Relaxed structures: ScAg2Al

One point defect at a time was put into ScAg2Al: Al vacancy; Sc vacancy; Ag vacancy. The perfect cell has 32 atoms. Its lattice was held, and the atoms relaxed.

A neutral Al vacancy in ScAg2Al (Fm-3m), 32-atom cell, relaxed in PBEsol (VASP):
{"group": "Fm-3m", "cell": {"a": 13.023}, "sites": [["Ag", "32f", 0.1241, 0.1241, 0.3759], ["Ag", "32f", 0.1248, 0.1248, 0.1248], ["Al", "4b", 0, 0, 0.5], ["Al", "24d", 0, 0.25, 0.25], ["Sc", "8c", 0.25, 0.25, 0.25], ["Sc", "24e", 0, 0, 0.25]]}

A neutral Sc vacancy in ScAg2Al (Fm-3m), 32-atom cell, relaxed in PBEsol (VASP):
{"group": "F-43m", "cell": {"a": 13.023}, "sites": [["Ag", "16e", 0.1214, 0.1214, 0.6214], ["Ag", "16e", 0.1217, 0.1217, 0.3783], ["Ag", "16e", 0.1268, 0.1268, 0.1268], ["Ag", "16e", 0.1625, 0.1625, 0.8375], ["Al", "4a", 0, 0, 0], ["Al", "4b", 0, 0, 0.5], ["Al", "24g", 0.0055, 0.25, 0.25], ["Sc", "4c", 0.25, 0.25, 0.25], ["Sc", "24f", 0, 0, 0.2361]]}

A neutral Ag vacancy in ScAg2Al (Fm-3m), 32-atom cell, relaxed in PBEsol (VASP):
{"group": "F-43m", "cell": {"a": 13.023}, "sites": [["Ag", "4b", 0, 0, 0.5], ["Ag", "4c", 0.25, 0.25, 0.25], ["Ag", "4d", 0.25, 0.25, 0.75], ["Ag", "24f", 0, 0, 0.2528], ["Ag", "24g", 0.0059, 0.25, 0.75], ["Al", "16e", 0.1253, 0.1253, 0.6253], ["Al", "16e", 0.126, 0.126, 0.126], ["Sc", "16e", 0.1157, 0.1157, 0.8843], ["Sc", "16e", 0.1261, 0.1261, 0.3739]]}
